Crystal record: EuLiTeF (P4/nmm)

EuLiTeF was derived from EuCuTeF (P4/nmm) by replacing Cu by Li.

The geometry is from PBEsol (our DFT code, 420 eV cutoff) under symmetry constraints. Single-point runs followed with PBEsol+SOC (VASP). Values from the hybrid HSE06 (our DFT code) follow a separate relaxation.

Computing times, on virtual CPUs of a shared AMD EPYC server
Method | k-points | One run
PBEsol (our DFT code) | 6×6×3 | 44 s on 1 CPU
PBEsol+SOC (VASP) | 6×6×3 | not given
r2SCAN (our DFT code) | 6×6×3 | 46 s on 1 CPU
HSE06 (our DFT code) | 6×6×3 | 68 s on 6 CPUs
One run is the wall time to compute the 8-atom cell from scratch, at fixed geometry with those k-points, plus any analysis of its bands, orbitals and charges, which differs between methods.

PBEsol: Without U the 4f levels lie too near the Fermi level. HSE06: An open 4f shell can settle in one of several states, which need not be the lowest. PBEsol+SOC: Without U the 4f levels lie too near the Fermi level; the spins' axis needn't be the easy one; such a functional's orbital moments tend to be too small, by 30 to 50% in metallic Fe and Co and several times over in CoO; the orbital moments and any gap depend on which of an open shell's states the run finds, which needn't be the lowest. Bulk EuLiTeF was computed with parallel spins. At its relaxed geometry under PBEsol, the lower of two antiparallel starts ends within 15 meV per magnetic atom, so the true order is left open.

The crystal is tetragonal (P4/nmm). Its primitive cell in fractional coordinates:
a, b, c = 4.207, 4.207, 9.357 Å; α, β, γ = 90°, 90°, 90°
F 0 0 0.5
F 0.5 0.5 0.5
Li 0 0 0
Li 0.5 0.5 0
Te 0.5 0 0.813
Te 0 0.5 0.187
Eu 0.5 0 0.3572
Eu 0 0.5 0.6428

Property | PBEsol | HSE06 | PBEsol+SOC
Band gap (eV) | 0.32 | 2.60 | 0.03
Formation energy (eV/atom) | −2.243 | −2.429 | n/a
Spin moment per atom (μB) | 1.75 | 1.75 | 1.74
Volume per atom (Å³) | 20.70 | 21.97 | n/a

In PBEsol the valence edge is mainly Eu f; the conduction edge is mainly Eu s and Eu d.

At 0 K, PBEsol finds no imaginary vibration at the zone centre.